Computed properties of Ta2Ti4SnPb (C2)

This crystal was modelled from Ti3Sn (Pm-3n) by making a 2 + 2 superlattice of Sn and Pb (111) planes, then replacing 33.3% of the Ti by Ta in an ordered pattern.

Structure relaxed by r2SCAN in our DFT code. Also run on that structure: the hybrid HSE06 (our DFT code). Relaxed separately: PBEsol (our DFT code) and the machine-learned potential SevenNet-0.

Computing times, on virtual CPUs of a shared AMD EPYC server
Method | k-points | One run
r2SCAN (our DFT code) | 6×6×6 | 3.1 min on 2 CPUs
r2SCAN (VASP) | 6×6×6 | not given
PBEsol (our DFT code) | 6×6×6 | 3.7 min on 1 CPU
HSE06 (our DFT code) | 6×6×6 | 3.1 min on 16 CPUs
SevenNet-0 | n/a | under 1 s on 1 CPU
One run is the wall time to compute the 16-atom cell from scratch, at fixed geometry with those k-points, plus any analysis of its bands, orbitals and charges, which differs between methods.

HSE06 tends to make a metal's bands too wide and its moments too large, so a GGA is often nearer to measurement. The density of states is a broadened average over interpolated bands, and can be 20% or more from the value at the Fermi level itself.

Monoclinic, C2 (No. 5), with a = 12.911 Å, b = 7.422 Å, c = 7.541 Å, β = 125.5°
Ta 4c (0.1192, 0.738, 0.230), 4c (0.1311, 0.249, 0.752)
Ti 4c (0.1181, 0.499, 0.495), 4c (0.3706, 0.490, 0.006), 2b (0, 0.875, 1/2), 2a (0, 0.397, 0), 4c (0.2494, 0.389, 0.237)
Pb 4c (0.1258, 0.124, 0.366)
Sn 4c (0.3750, 0.125, 0.137)

Property | Method and value
Formation energy (eV/atom) | r2SCAN gives −0.130, PBEsol gives −0.136, SevenNet-0 gives −0.118
Volume per atom (Å³) | r2SCAN gives 18.38, PBEsol gives 17.92, SevenNet-0 gives 18.54
Bulk modulus (GPa) | SevenNet-0 gives 124
Density of states within 0.4 eV of E_F (states/eV per atom) | r2SCAN gives 1.19, HSE06 gives 0.94, PBEsol gives 1.28

It has no band gap in r2SCAN, and the states at the Fermi level are mainly Ti d and Ta d. It has none in HSE06 either.

At 0 K, SevenNet-0 finds no imaginary vibration at the zone centre. Its r2SCAN energy of mixing from Ti6SnPb and Ta6SnPb in the F4132 structure is +9 meV/atom.